Relaxed structures: Hf2GeSiO8

Biaxial strain was applied to Hf2GeSiO8 in the (110) plane. Positive strain is tensile. The atoms and the rest of the lattice relaxed, so that the only stress is the imposed one.

Hf2GeSiO8 (I-4), relaxed in PBE (VASP):
{"group": "I-4", "cell": {"a": 4.819, "c": 10.559}, "sites": [["Ge", "2d", 0, 0.5, 0.75], ["Hf", "2b", 0, 0, 0.5], ["Hf", "2c", 0, 0.5, 0.25], ["O", "8g", 0.1665, 0.2525, 0.0782], ["O", "8g", 0.1689, 0.7779, 0.6689], ["Si", "2a", 0, 0, 0]]}

Hf2GeSiO8 (I-4), -3% biaxial strain in the (110) plane, relaxed in PBE (VASP):
{"group": "C2", "cell": {"a": 6.611, "b": 10.242, "c": 4.774, "beta": 132.88}, "sites": [["Ge", "2b", 0, 0.2392, 0.5], ["Hf", "2a", 0, 0.4974, 0], ["Hf", "2b", 0, 0.7523, 0.5], ["O", "4c", 0.1607, 0.9204, 0.9065], ["O", "4c", 0.1631, 0.3333, 0.3891], ["O", "4c", 0.2212, 0.6674, 0.0474], ["O", "4c", 0.2476, 0.0815, 0.4189], ["Si", "2a", 0, 0.0057, 0]]}

Hf2GeSiO8 (I-4), -1.5% biaxial strain in the (110) plane, relaxed in PBE (VASP):
{"group": "C2", "cell": {"a": 6.713, "b": 10.401, "c": 4.797, "beta": 134.0}, "sites": [["Ge", "2a", 0, 0.2452, 0], ["Hf", "2a", 0, 0.7509, 0], ["Hf", "2b", 0, 0.4989, 0.5], ["O", "4c", 0.1637, 0.9211, 0.4101], ["O", "4c", 0.1661, 0.3322, 0.8896], ["O", "4c", 0.2216, 0.6681, 0.551], ["O", "4c", 0.2493, 0.5797, 0.0813], ["Si", "2b", 0, 0.0026, 0.5]]}

Hf2GeSiO8 (I-4), +1.5% biaxial strain in the (110) plane, relaxed in PBE (VASP):
{"group": "C2", "cell": {"a": 6.74, "b": 10.718, "c": 4.817, "beta": 134.1}, "sites": [["Ge", "2b", 0, 0.7538, 0.5], ["Hf", "2a", 0, 0.5007, 0], ["Hf", "2b", 0, 0.2498, 0.5], ["O", "4c", 0.1662, 0.0766, 0.913], ["O", "4c", 0.1681, 0.6697, 0.3905], ["O", "4c", 0.2214, 0.3302, 0.05], ["O", "4c", 0.2488, 0.4225, 0.5797], ["Si", "2a", 0, 0.9977, 0]]}

Hf2GeSiO8 (I-4), +3% biaxial strain in the (110) plane, relaxed in PBE (VASP):
{"group": "C2", "cell": {"a": 6.672, "b": 10.876, "c": 4.823, "beta": 133.3}, "sites": [["Ge", "2b", 0, 0.7568, 0.5], ["Hf", "2a", 0, 0.5009, 0], ["Hf", "2b", 0, 0.2505, 0.5], ["O", "4c", 0.1671, 0.0749, 0.914], ["O", "4c", 0.1683, 0.6708, 0.391], ["O", "4c", 0.2214, 0.3294, 0.0478], ["O", "4c", 0.25, 0.423, 0.5786], ["Si", "2a", 0, 0.9955, 0]]}

Hf2GeSiO8 (I-4), +3% biaxial strain in the (110) plane, other dimensions held, relaxed in PBE (VASP):
{"group": "C2", "cell": {"a": 6.815, "b": 10.876, "c": 4.892, "beta": 134.15}, "sites": [["Ge", "2b", 0, 0.7534, 0.5], ["Hf", "2a", 0, 0.5004, 0], ["Hf", "2b", 0, 0.2511, 0.5], ["O", "4c", 0.168, 0.0744, 0.9155], ["O", "4c", 0.1694, 0.6716, 0.3909], ["O", "4c", 0.2211, 0.3287, 0.0499], ["O", "4c", 0.2485, 0.424, 0.5797], ["Si", "2a", 0, 0.9975, 0]]}
